Orthorhombic Cd5S4Se from first principles

Cd5S4Se was built from Pb5S4Se (Immm; itself made from PbS by substitution) by replacing Pb by Cd.

How was it computed?
VASP relaxed the cell in PBE, with PBE PAW potentials (S, Se, Cd), a 500 eV cutoff, Gaussian smearing of 0.1 eV. A copy was also relaxed with the machine-learned potential MACE-MPA-0.

Computing times, on virtual CPUs of a shared server
Method | k-points | One run
PBE (VASP) | 7×7×7 | 5.2 min on 2 CPUs
MACE-MPA-0 | n/a | under 1 s on 1 CPU
One run is the wall time to compute the 10-atom cell from scratch, at fixed geometry with those k-points, plus any analysis of its bands, orbitals and charges, which differs between methods.

The formation energy's elemental references include the S8 molecule.

Where are the atoms?
The crystal is orthorhombic (Immm). Its primitive cell in fractional coordinates:
a, b, c = 3.924, 5.559, 10.395 Å; α, β, γ = 105.51°, 100.88°, 90°
S 0.7979 0.2979 0.5957
S 0.2021 0.7021 0.4043
S 0.6012 0.1012 0.2025
S 0.3988 0.8988 0.7975
Se 0 0.5 0
Cd 0.8016 0.8016 0.6031
Cd 0.1984 0.1984 0.3969
Cd 0.6055 0.6055 0.211
Cd 0 0 0
Cd 0.3945 0.3945 0.789

What does the calculation predict?
Property | Method and value
Formation energy (eV/atom) | PBE gives −0.489, MACE-MPA-0 gives −0.505
Volume per atom (Å³) | PBE gives 21.42, MACE-MPA-0 gives 21.43
Bulk modulus (GPa) | MACE-MPA-0 gives 67

It has no band gap in PBE.

What is known of its stability?
At 0 K, MACE-MPA-0 finds no imaginary vibration in a supercell of 80 atoms.